Relaxed structures: WMo2CrN4

In WMo2CrN4, every W atom was replaced by V or Nb. Each began in the structure of WMo2CrN4, and the atoms and the lattice relaxed within its symmetry.

WMo2CrN4 (P-3m1), relaxed in LAK (VASP):
{"group": "P-3m1", "cell": {"a": 2.849, "c": 11.209}, "sites": [["Cr", "1a", 0, 0, 0], ["Mo", "2c", 0, 0, 0.2396], ["N", "2d", "1/3", "2/3", 0.6343], ["N", "2d", "1/3", "2/3", 0.8837], ["W", "1b", 0, 0, 0.5]]}

VMo2CrN4 (P-3m1), relaxed in LDA (VASP):
{"group": "P-3m1", "cell": {"a": 2.779, "c": 10.654}, "sites": [["Cr", "1a", 0, 0, 0], ["Mo", "2c", 0, 0, 0.2472], ["N", "2d", "1/3", "2/3", 0.623], ["N", "2d", "1/3", "2/3", 0.8819], ["V", "1b", 0, 0, 0.5]]}

VMo2CrN4 (P-3m1), relaxed in LAK (VASP):
{"group": "P-3m1", "cell": {"a": 2.845, "c": 10.874}, "sites": [["Cr", "1a", 0, 0, 0], ["Mo", "2c", 0, 0, 0.2476], ["N", "2d", "1/3", "2/3", 0.6235], ["N", "2d", "1/3", "2/3", 0.8797], ["V", "1b", 0, 0, 0.5]]}

VMo2CrN4 (P-3m1), relaxed in PBE (CP2K):
{"group": "P-3m1", "cell": {"a": 2.83, "c": 10.841}, "sites": [["Cr", "1a", 0, 0, 0], ["Mo", "2c", 0, 0, 0.2472], ["N", "2d", "1/3", "2/3", 0.6236], ["N", "2d", "1/3", "2/3", 0.8813], ["V", "1b", 0, 0, 0.5]]}

NbMo2CrN4 (P-3m1), relaxed in LAK (VASP):
{"group": "P-3m1", "cell": {"a": 2.881, "c": 11.287}, "sites": [["Cr", "1a", 0, 0, 0], ["Mo", "2c", 0, 0, 0.2366], ["N", "2d", "1/3", "2/3", 0.6434], ["N", "2d", "1/3", "2/3", 0.8848], ["Nb", "1b", 0, 0, 0.5]]}

NbMo2CrN4 (P-3m1), relaxed in PBE (CP2K):
{"group": "P-3m1", "cell": {"a": 2.866, "c": 11.171}, "sites": [["Cr", "1a", 0, 0, 0], ["Mo", "2c", 0, 0, 0.2379], ["N", "2d", "1/3", "2/3", 0.6396], ["N", "2d", "1/3", "2/3", 0.8854], ["Nb", "1b", 0, 0, 0.5]]}
